Computed properties of AgSbO2 (P3m1)

AgSbO2 was derived from CuSbO2 (P3m1; itself made from BeO by substitution) by replacing Cu by Ag.

Method
Structure relaxed by PBE in the program Quantum ESPRESSO. Also run on that structure: the hybrid HSEsol (our DFT code). Relaxed separately: the machine-learned potential SevenNet-0.

Computing times, on virtual CPUs of a shared Intel Xeon (Granite Rapids) server
Method | k-points | One run
PBE (Quantum ESPRESSO) | 9×9×6 | 2.9 min on 1 CPU
r2SCAN (GPAW) | 9×9×6 | not given
HSEsol (our DFT code) | 5×5×4 | not given
SevenNet-0 | n/a | under 1 s on 1 CPU
One run is the wall time to compute the 4-atom cell from scratch, at fixed geometry with those k-points, plus any analysis of its bands, orbitals and charges, which differs between methods.

A machine-learned potential finds that this structure, once disturbed, distorts and gains at least 100 meV per atom. The HSEsol k-mesh misses a band edge, which was reached by a step of 0.18 eV along the PBE bands.

Structure
data_AgSbO2
_symmetry_space_group_name_H-M 'P3m1'
_symmetry_Int_Tables_number 156
_cell_length_a 3.916
_cell_length_b 3.916
_cell_length_c 5.358
_cell_angle_alpha 90
_cell_angle_beta 90
_cell_angle_gamma 120
loop_
_atom_site_label
_atom_site_fract_x
_atom_site_fract_y
_atom_site_fract_z
O1 0.3333 0.6667 0.4542
O2 0.6667 0.3333 0.8337
Ag1 0.3333 0.6667 0.9951
Sb1 0.6667 0.3333 0.472

Ag has 4 O at 2.42 to 2.46 Å; Sb has 4 O at 1.94 to 2.26 Å.

Properties
Property | Method and value
Band gap (eV) | PBE gives 1.98, HSEsol gives 2.73
Formation energy (eV/atom) | PBE gives −0.629, SevenNet-0 gives −0.705
Volume per atom (Å³) | PBE gives 17.79, SevenNet-0 gives 17.69
Harmonic-mean hole mass (m_e) | PBE gives 1.03
Highest TO phonon at Γ (cm⁻¹) | SevenNet-0 gives 616

In PBE the gap is indirect; the valence edge is mainly O p and Sb s; the conduction edge is mainly Ag s and O p.

Stability
At 0 K, PBE in our DFT code finds it unstable against strain, though PBE+U+D3(BJ)-ATM in our DFT code finds no imaginary vibration at the zone centre.